Monoclinic CuAuS2F2 from first principles

This crystal was built from AgOF (P-1) by replacing Ag by Cu, then replacing O by S, then making a 2 + 2 superlattice of Cu and Au (010) planes (on the ordered crystal's own axes).

Our DFT code relaxed the cell in r2SCAN+D3(BJ), with our DFT code's soft PAW datasets, plane waves to 500 eV, Gaussian smearing of 0.1 eV. That geometry also served for the hybrid HISS+SOC (our DFT code). A copy was also relaxed with rVV10 (VASP).

Computing times, on virtual CPUs of a shared AMD EPYC server
Method | k-points | One run
r2SCAN+D3(BJ) (our DFT code) | 7×4×3 | 1.9 min on 2 CPUs
r2SCAN+D3(BJ) (VASP) | 7×4×3 | not given
rVV10 (VASP) | 7×4×3 | not given
r2SCAN+D3(BJ)-ATM (our DFT code) | 7×4×3 | 65 s on 2 CPUs
HISS+SOC (our DFT code) | 7×4×3 | 10 min on 16 CPUs
HSE06+D3(BJ) (our DFT code) | 7×4×3 | 91 s on 12 CPUs
One run is the wall time to compute the 24-atom cell from scratch, at fixed geometry with those k-points, plus any analysis of its bands, orbitals and charges, which differs between methods.

An atom moved by 1.1 Å as the cell relaxed, so its bonds may not be those that it was built with. A machine-learned potential finds that this structure, once disturbed, distorts and gains at least 12 meV per atom. The formation energy's elemental references include the S8 molecule. HISS+SOC tends to make a metal's bands too wide and its moments too large, so a GGA is often nearer to measurement. HISS is a doubly range-separated hybrid on PBE, with exact exchange only at middle range. The density of states is a broadened average over interpolated bands, and can be 20% or more from the value at the Fermi level itself.

{"space_group": "P2/c (No. 13)", "abc_angstrom": [7.212, 10.949, 5.026], "angles": [90, 101.27, 90], "sites": [["S", "4g", 0.0593, 0.3884, 0.4442], ["S", "4g", 0.0485, 0.1105, 0.944], ["F", "4g", 0.6347, 0.7224, 0.0202], ["F", "4g", 0.6318, 0.076, 0.0164], ["Au", "4g", 0.622, 0.4033, 0.0234], ["Cu", "4g", 0.6456, 0.1057, 0.528]]}

Property | r2SCAN+D3(BJ) | HISS+SOC | rVV10
Formation energy (eV/atom) | −0.715 | n/a | −0.747
Volume per atom (Å³) | 16.22 | n/a | 17.07
Density of states within 0.4 eV of E_F (states/eV per atom) | 0.34 | 0.21 | 0.40

It has no band gap in r2SCAN+D3(BJ), and the states at the Fermi level are mainly S p and Cu d. It has none in HISS+SOC either.